Relaxed structures: Pb2Sn4S3Se3

In Pb2Sn4S3Se3, one Sn atom in 8 (site 1 of 2) was replaced by Ga, In or Sb. All runs used one cell of 24 atoms, in which the atoms and the lattice relaxed.

Pb2Sn4S3Se3 (P2/m), relaxed in PBEsol:
{"group": "P2/m", "cell": {"a": 7.207, "b": 4.168, "c": 10.217, "beta": 90.06}, "sites": [["Pb", "1a", 0, 0, 0], ["Pb", "1e", 0.5, 0.5, 0], ["S", "1h", 0.5, 0.5, 0.5], ["S", "2m", 0.3336, 0, 0.8294], ["Se", "1c", 0, 0, 0.5], ["Se", "2n", 0.1672, 0.5, 0.1782], ["Sn", "2m", 0.3443, 0, 0.34], ["Sn", "2n", 0.1775, 0.5, 0.6665]]}

Ga substituting for Sn (site 1 of 2) in Pb2Sn4S3Se3 (P2/m), 1 in 8, relaxed in PBEsol:
24
Lattice="-7.1735 4.1157 -0.0087 7.1735 4.1157 0.0087 -0.0123 4.1157 -10.2184" pbc="T T T"
S -2.4 8.216 -8.475
S 4.773 8.246 -8.466
Se 1.194 6.174 -8.406
Se 1.19 10.289 -8.394
Sn -1.274 6.174 -6.824
Sn 2.451 4.132 -6.728
Sn 5.907 6.174 -6.722
Sn 2.451 8.215 -6.728
Se 0.006 4.131 -5.092
S -3.595 6.174 -5.11
S 3.567 6.174 -5.095
Se 0.006 8.216 -5.092
Sn -2.493 4.116 -3.467
Sn 4.681 4.116 -3.459
Sn -5.917 6.174 -3.417
Ga 1.265 6.174 -3.418
Se -1.203 2.058 -1.822
S -4.779 4.114 -1.766
S 2.394 4.118 -1.757
Se -1.169 6.174 -1.849
Pb -3.574 6.174 -0.068
Pb -0.001 4.132 -0.011
Pb 3.57 6.174 0
Pb -0.001 8.215 -0.011

Ga substituting for Sn (site 1 of 2) in Pb2Sn4S3Se3 (P2/m), 1 in 8, relaxed in r2SCAN (doubtful: the cells may differ in a second way, such as a distortion that only some of them made, so their differences needn't come from the stated change):
24
Lattice="-7.2951 4.1744 0.0042 7.2951 4.1744 -0.0042 0.006 4.1744 -10.348" pbc="T T T"
Pb -3.647 6.262 -10.328
Pb 7.261 8.337 -10.318
Pb -0.035 8.361 -10.313
S -2.351 8.284 -8.627
S 4.944 8.414 -8.631
Se 1.236 6.262 -8.521
Se 1.265 10.436 -8.538
Sn -1.311 6.262 -6.938
Sn 2.439 4.186 -6.77
Sn 6.013 6.262 -6.787
Sn 2.439 8.337 -6.77
Se 0.055 4.167 -5.198
S -3.652 6.262 -5.173
S 3.69 6.262 -5.21
Se 0.055 8.356 -5.198
Sn -2.595 4.179 -3.452
Sn 4.7 4.17 -3.456
Ga 1.186 6.262 -3.485
Sn -6.026 6.262 -3.433
Se -1.199 2.087 -1.856
Se -1.196 6.262 -1.862
S 2.52 4.122 -1.809
S -4.775 4.227 -1.804
Pb -3.643 6.262 -0.051

Ga substituting for Sn (site 1 of 2) in Pb2Sn4S3Se3 (P2/m), 1 in 8, relaxed in HSE06:
24
Lattice="-7.2733 4.1987 0.0176 7.2733 4.1987 -0.0176 0.0251 4.1987 -10.3425" pbc="T T T"
Pb -3.605 6.298 -10.302
Pb -0.026 8.405 -10.305
Pb 7.247 8.39 -10.323
S 4.953 8.5 -8.654
S -2.321 8.295 -8.637
Se 1.224 6.298 -8.507
Se 1.256 10.497 -8.528
Sn -1.282 6.298 -6.98
Sn 2.436 4.201 -6.759
Sn 6.031 6.298 -6.782
Sn 2.436 8.395 -6.759
Se 0.063 4.169 -5.211
S 3.676 6.298 -5.192
Se 0.063 8.427 -5.211
S -3.675 6.298 -5.147
Sn 4.696 4.194 -3.453
Ga 1.252 6.298 -3.482
Sn -2.578 4.203 -3.435
Sn -5.978 6.298 -3.434
Se -1.216 2.099 -1.846
S 2.531 4.114 -1.818
S -4.742 4.283 -1.801
Se -1.21 6.298 -1.839
Pb -3.629 6.298 -0.066

In substituting for Sn (site 1 of 2) in Pb2Sn4S3Se3 (P2/m), 1 in 8, relaxed in PBEsol:
24
Lattice="-7.2201 4.1366 -0.01 7.2201 4.1366 0.01 -0.014 4.1366 -10.2023" pbc="T T T"
Pb -3.627 6.205 -10.204
S -2.427 8.295 -8.459
Se 1.186 6.205 -8.396
S 4.793 8.251 -8.449
Se 1.196 10.341 -8.368
Sn -1.283 6.205 -6.813
Sn 5.948 6.205 -6.746
Sn -4.736 8.282 -6.743
Sn 2.484 8.264 -6.733
Se -0.009 4.15 -5.1
S -3.625 6.205 -5.112
S 3.6 6.205 -5.083
Se -0.009 8.26 -5.1
Sn -2.492 4.137 -3.47
Sn 4.728 4.136 -3.46
Sn -5.949 6.205 -3.419
In 1.286 6.205 -3.401
Se -1.209 2.068 -1.815
S -4.819 4.11 -1.752
Se -1.205 6.205 -1.83
S 2.401 4.164 -1.742
Pb 0 4.149 -0.004
Pb -3.608 6.205 -0.032
Pb 0 8.26 -0.004

In substituting for Sn (site 1 of 2) in Pb2Sn4S3Se3 (P2/m), 1 in 8, relaxed in r2SCAN (doubtful: the cells may differ in a second way, such as a distortion that only some of them made, so their differences needn't come from the stated change):
24
Lattice="-7.3359 4.2111 0.0175 7.3359 4.2111 -0.0175 0.0248 4.2111 -10.4191" pbc="T T T"
Se 1.342 6.317 -8.565
Se 1.303 10.528 -8.567
S -2.515 8.389 -8.503
S 4.821 8.455 -8.52
Sn -1.381 6.317 -7.004
Sn -4.749 8.442 -6.976
Sn 2.587 8.402 -6.993
Sn 6.03 6.317 -6.881
S 3.792 6.317 -5.254
S -3.494 6.317 -5.228
Se -0.056 4.166 -5.133
Se -0.056 8.468 -5.133
Sn -2.446 4.245 -3.643
Sn -2.446 8.388 -3.643
Sn 1.15 2.106 -3.497
In 1.331 6.317 -3.481
Se -1.156 2.106 -1.831
Se -1.178 6.317 -1.82
S -4.967 4.199 -1.617
S 2.369 4.224 -1.634
Pb 0.04 4.22 -0.06
Pb -3.712 6.317 -0.102
Pb 0.04 8.413 -0.06
Pb 3.598 6.317 -0.045

In substituting for Sn (site 1 of 2) in Pb2Sn4S3Se3 (P2/m), 1 in 8, relaxed in HSE06:
24
Lattice="-7.3853 4.2003 0.0329 7.3853 4.2003 -0.0329 0.0466 4.2003 -10.5409" pbc="T T T"
Se 1.458 6.3 -8.717
Se 1.382 10.501 -8.693
S 4.871 8.369 -8.552
S -2.514 8.432 -8.519
Sn -1.399 6.3 -7.073
Sn -4.769 8.425 -7.081
Sn 2.616 8.376 -7.114
Sn 5.982 6.3 -7
S -3.397 6.3 -5.349
S 3.877 6.3 -5.319
Se -0.041 4.18 -5.139
Se -0.041 8.421 -5.139
Sn -2.448 4.23 -3.718
Sn -2.448 8.371 -3.718
Sn 1.094 2.1 -3.561
In 1.231 6.3 -3.495
Se -1.11 2.1 -1.877
Se -1.127 6.3 -1.828
S -5.014 4.137 -1.565
S 2.372 4.264 -1.598
Pb 0.051 4.215 -0.082
Pb -3.783 6.3 -0.117
Pb 3.574 6.3 -0.072
Pb 0.051 8.386 -0.082

Sb substituting for Sn (site 1 of 2) in Pb2Sn4S3Se3 (P2/m), 1 in 8, relaxed in PBEsol:
24
Lattice="-7.2084 4.2042 0.0224 7.2084 4.2042 -0.0224 0.0316 4.2042 -10.1512" pbc="T T T"
Pb 3.633 6.306 -10.161
Se 1.257 6.306 -8.358
S 4.846 8.347 -8.412
S -2.363 8.47 -8.39
Se 1.208 10.511 -8.311
Sn -1.263 6.306 -6.766
Sn 5.942 6.306 -6.847
Sn -4.707 8.408 -6.685
Sn 2.501 8.408 -6.708
S -3.574 6.306 -5.069
Se 0.052 4.256 -5.029
S 3.536 6.306 -5.012
Se 0.052 8.356 -5.029
Sn 4.722 4.203 -3.465
Sn -2.486 4.206 -3.442
Sn -5.916 6.306 -3.372
Sb 1.268 6.306 -3.434
Se -1.199 2.102 -1.796
S 2.403 4.264 -1.765
Se -1.154 6.306 -1.832
S -4.805 4.144 -1.742
Pb -7.205 4.208 0.012
Pb 0.003 4.2 -0.01
Pb 3.596 6.306 -0.041
